Relaxed structures: ClF

In ClF, every F atom was replaced by Br or I. Each began in the structure of ClF, and the atoms and the lattice relaxed within its symmetry.

ClF (P21/c), relaxed in r2SCAN+D3(BJ) (our DFT code) (doubtful):
{"group": "P2_1/c", "cell": {"a": 6.222, "b": 3.78, "c": 6.476, "beta": 104.75}, "sites": [["Cl", "4e", 0.163, 0.5089, 0.7924], ["F", "4e", 0.3798, 0.7188, 0.3503]]}

ClF (P21/c), relaxed in rVV10 (our DFT code):
{"group": "P2_1/c", "cell": {"a": 6.23, "b": 3.74, "c": 6.518, "beta": 104.72}, "sites": [["Cl", "4e", 0.1602, 0.5001, 0.7918], ["F", "4e", 0.3823, 0.7151, 0.3511]]}

ClF (P21/c), relaxed in LDA (Quantum ESPRESSO):
{"group": "P2_1/c", "cell": {"a": 6.042, "b": 3.487, "c": 6.263, "beta": 104.0}, "sites": [["Cl", "4e", 0.1552, 0.0038, 0.2904], ["F", "4e", 0.3823, 0.7065, 0.3516]]}

ClF (P21/c), relaxed in HSE06+D3 (VASP):
{"group": "P2_1/c", "cell": {"a": 6.44, "b": 3.999, "c": 6.893, "beta": 105.01}, "sites": [["Cl", "4e", 0.1689, 0.5133, 0.7943], ["F", "4e", 0.3741, 0.7358, 0.3498]]}

ClBr (P21/c), unstable to distortion according to a learned potential, relaxed in r2SCAN+D3(BJ) (our DFT code):
{"group": "P2_1/c", "cell": {"a": 8.471, "b": 3.93, "c": 7.398, "beta": 90.28}, "sites": [["Br", "4e", 0.3518, 0.5694, 0.5815], ["Cl", "4e", 0.1342, 0.1453, 0.1881]]}

ClBr (P21/c), unstable to distortion according to a learned potential, relaxed in rVV10 (our DFT code):
{"group": "P2_1/c", "cell": {"a": 8.284, "b": 3.905, "c": 7.358, "beta": 91.33}, "sites": [["Br", "4e", 0.3537, 0.564, 0.5851], ["Cl", "4e", 0.127, 0.1767, 0.1883]]}

ClBr (P21/c), unstable to distortion according to a learned potential, relaxed in LDA (Quantum ESPRESSO):
{"group": "P2_1/c", "cell": {"a": 7.982, "b": 3.712, "c": 7.131, "beta": 90.52}, "sites": [["Br", "4e", 0.3553, 0.554, 0.5859], ["Cl", "4e", 0.1227, 0.2054, 0.1883]]}

ClBr (P21/c), unstable to distortion according to a learned potential, relaxed in HSE06+D3 (VASP):
{"group": "P2_1/c", "cell": {"a": 8.77, "b": 4.244, "c": 7.801, "beta": 90.75}, "sites": [["Br", "4e", 0.349, 0.0732, 0.9137], ["Cl", "4e", 0.1411, 0.6144, 0.3114]]}

ClI (P21/c), unstable to distortion according to a learned potential, relaxed in r2SCAN+D3(BJ) (our DFT code):
{"group": "P2_1/c", "cell": {"a": 7.77, "b": 5.566, "c": 7.806, "beta": 112.38}, "sites": [["Cl", "4e", 0.1665, 0.5193, 0.7765], ["I", "4e", 0.349, 0.6213, 0.35]]}

ClI (P21/c), unstable to distortion according to a learned potential, relaxed in rVV10 (our DFT code):
{"group": "P2_1/c", "cell": {"a": 7.768, "b": 5.497, "c": 7.63, "beta": 113.78}, "sites": [["Cl", "4e", 0.169, 0.0087, 0.2729], ["I", "4e", 0.3391, 0.6206, 0.3467]]}

ClI (P21/c), unstable to distortion according to a learned potential, relaxed in HSE06+D3 (VASP):
{"group": "P2_1/c", "cell": {"a": 8.443, "b": 5.771, "c": 8.344, "beta": 118.25}, "sites": [["Cl", "4e", 0.1754, 0.5351, 0.7609], ["I", "4e", 0.3438, 0.6225, 0.3447]]}
